Trigonal Hg3Zn4S3Te4 from first principles

This crystal was built from Cd3Zn4S3Te4 (R3m; itself made from ZnTe by substitution) by replacing Cd by Hg.

r2SCAN: meta-GGA DFT (VASP), gave the structure
PBEsol: plane-wave DFT (VASP), relaxed for itself
PET-OMat-S: machine-learned potential, relaxed for itself

Computing times, on virtual CPUs of a shared Intel Xeon server
Method | k-points | One run
r2SCAN (VASP) | 9×9×9 | 9 min on 16 CPUs
PBEsol (VASP) | 9×9×9 | 2.8 min on 12 CPUs
PET-OMat-S | n/a | under 1 s on 1 CPU
One run is the wall time to compute the 14-atom cell from scratch, at fixed geometry with those k-points, plus any analysis of its bands, orbitals and charges, which differs between methods.

The formation energy's elemental references include the S8 molecule.

The crystal is trigonal (R3m). Its primitive cell in fractional coordinates:
a, b, c = 4.243, 4.243, 24.708 Å; α, β, γ = 94.93°, 94.93°, 60°
S 0.9681 0.9681 0.9043
S 0.5404 0.5404 0.6211
S 0.6745 0.6745 0.0235
Zn 0.643 0.643 0.929
Zn 0.9366 0.9366 0.8098
Zn 0.0644 0.0644 0.1931
Zn 0.3493 0.3493 0.0479
Hg 0.2191 0.2191 0.6572
Hg 0.5063 0.5063 0.519
Hg 0.7844 0.7844 0.3532
Te 0.2572 0.2572 0.7715
Te 0.8218 0.8218 0.4655
Te 0.0999 0.0999 0.2998
Te 0.3851 0.3851 0.1553

Property | r2SCAN | PBEsol | PET-OMat-S
Formation energy (eV/atom) | −0.425 | −0.319 | −0.341
Volume per atom (Å³) | 27.38 | 26.76 | 28.32
Bulk modulus (GPa) | n/a | n/a | 43

It has no band gap in r2SCAN. The force field Stillinger-Weber disagrees on the bulk modulus, giving 70 GPa.

At 0 K, PET-OMat-S finds a vibration that is very soft or unstable.